Relaxed structures: VRh7

One point defect at a time was put into VRh7: V vacancy; Rh-on-V antisite; Rh vacancy (next to 10 Rh and 2 V). The perfect cell has 32 atoms. Its lattice was held, and the atoms relaxed.

VRh7 (Fm-3m), relaxed in PBEsol:
{"group": "Fm-3m", "cell": {"a": 7.536}, "sites": [["Rh", "4b", 0, 0, 0.5], ["Rh", "24d", 0, 0.25, 0.25], ["V", "4a", 0, 0, 0]]}

VRh7 (Fm-3m), relaxed in r2SCAN+SOC:
{"group": "Fm-3m", "cell": {"a": 7.576}, "sites": [["Rh", "4b", 0, 0, 0.5], ["Rh", "24d", 0, 0.25, 0.25], ["V", "4a", 0, 0, 0]]}

A neutral V vacancy in VRh7 (Fm-3m), 32-atom cell, relaxed in r2SCAN:
{"group": "Pm-3m", "cell": {"a": 7.575}, "sites": [["Rh", "1b", 0.5, 0.5, 0.5], ["Rh", "3d", 0, 0, 0.5], ["Rh", "12i", 0, 0.2525, 0.2525], ["Rh", "12j", 0.2505, 0.2505, 0.5], ["V", "3c", 0, 0.5, 0.5]]}

A neutral V vacancy in VRh7 (Fm-3m), 32-atom cell, relaxed in PBEsol:
{"group": "Pm-3m", "cell": {"a": 7.536}, "sites": [["Rh", "1b", 0.5, 0.5, 0.5], ["Rh", "3d", 0, 0, 0.5], ["Rh", "12i", 0, 0.2519, 0.2519], ["Rh", "12j", 0.2504, 0.2504, 0.5], ["V", "3c", 0, 0.5, 0.5]]}

A neutral V vacancy in VRh7 (Fm-3m), 32-atom cell, relaxed in r2SCAN+SOC:
{"group": "Pm-3m", "cell": {"a": 7.576}, "sites": [["Rh", "1b", 0.5, 0.5, 0.5], ["Rh", "3d", 0, 0, 0.5], ["Rh", "12i", 0, 0.2524, 0.2524], ["Rh", "12j", 0.2506, 0.2506, 0.5], ["V", "3c", 0, 0.5, 0.5]]}

A neutral Rh-on-V antisite in VRh7 (Fm-3m), 32-atom cell, relaxed in r2SCAN:
{"group": "Pm-3m", "cell": {"a": 7.575}, "sites": [["Rh", "1a", 0, 0, 0], ["Rh", "1b", 0.5, 0.5, 0.5], ["Rh", "3d", 0, 0, 0.5], ["Rh", "12i", 0, 0.2529, 0.2529], ["Rh", "12j", 0.2504, 0.2504, 0.5], ["V", "3c", 0, 0.5, 0.5]]}

A neutral Rh-on-V antisite in VRh7 (Fm-3m), 32-atom cell, relaxed in PBEsol:
{"group": "Pm-3m", "cell": {"a": 7.536}, "sites": [["Rh", "1a", 0, 0, 0], ["Rh", "1b", 0.5, 0.5, 0.5], ["Rh", "3d", 0, 0, 0.5], ["Rh", "12i", 0, 0.2524, 0.2524], ["Rh", "12j", 0.2503, 0.2503, 0.5], ["V", "3c", 0, 0.5, 0.5]]}

A neutral Rh-on-V antisite in VRh7 (Fm-3m), 32-atom cell, relaxed in r2SCAN+SOC:
{"group": "Pm-3m", "cell": {"a": 7.576}, "sites": [["Rh", "1a", 0, 0, 0], ["Rh", "1b", 0.5, 0.5, 0.5], ["Rh", "3d", 0, 0, 0.5], ["Rh", "12i", 0, 0.2529, 0.2529], ["Rh", "12j", 0.2503, 0.2503, 0.5], ["V", "3c", 0, 0.5, 0.5]]}

A neutral Rh vacancy (next to 10 Rh and 2 V) in VRh7 (Fm-3m), 32-atom cell, relaxed in r2SCAN:
{"group": "Cmmm", "cell": {"a": 10.712, "b": 10.712, "c": 7.575}, "sites": [["Rh", "2a", 0, 0, 0], ["Rh", "2c", 0, 0.5, 0.5], ["Rh", "2d", 0, 0, 0.5], ["Rh", "4e", 0.25, 0.25, 0], ["Rh", "4f", 0.25, 0.25, 0.5], ["Rh", "4h", 0.2491, 0.5, 0.5], ["Rh", "4i", 0, 0.2526, 0], ["Rh", "16r", 0.1235, 0.1264, 0.2519], ["Rh", "16r", 0.1254, 0.3776, 0.2459], ["V", "4g", 0.2394, 0.5, 0], ["V", "4j", 0, 0.2458, 0.5]]}

A neutral Rh vacancy (next to 10 Rh and 2 V) in VRh7 (Fm-3m), 32-atom cell, relaxed in PBEsol:
{"group": "Cmmm", "cell": {"a": 10.658, "b": 10.658, "c": 7.536}, "sites": [["Rh", "2a", 0, 0, 0], ["Rh", "2c", 0, 0.5, 0.5], ["Rh", "2d", 0, 0, 0.5], ["Rh", "4e", 0.25, 0.25, 0], ["Rh", "4f", 0.25, 0.25, 0.5], ["Rh", "4h", 0.2493, 0.5, 0.5], ["Rh", "4i", 0, 0.2529, 0], ["Rh", "16r", 0.1239, 0.126, 0.2514], ["Rh", "16r", 0.1252, 0.3771, 0.2468], ["V", "4g", 0.2423, 0.5, 0], ["V", "4j", 0, 0.2473, 0.5]]}

A neutral Rh vacancy (next to 10 Rh and 2 V) in VRh7 (Fm-3m), 32-atom cell, relaxed in r2SCAN+SOC:
{"group": "Cmmm", "cell": {"a": 10.714, "b": 10.714, "c": 7.576}, "sites": [["Rh", "2a", 0, 0, 0], ["Rh", "2c", 0, 0.5, 0.5], ["Rh", "2d", 0, 0, 0.5], ["Rh", "4e", 0.25, 0.25, 0], ["Rh", "4f", 0.25, 0.25, 0.5], ["Rh", "4h", 0.2491, 0.5, 0.5], ["Rh", "4i", 0, 0.2527, 0], ["Rh", "16r", 0.1235, 0.1264, 0.252], ["Rh", "16r", 0.1255, 0.3776, 0.246], ["V", "4g", 0.2394, 0.5, 0], ["V", "4j", 0, 0.2457, 0.5]]}
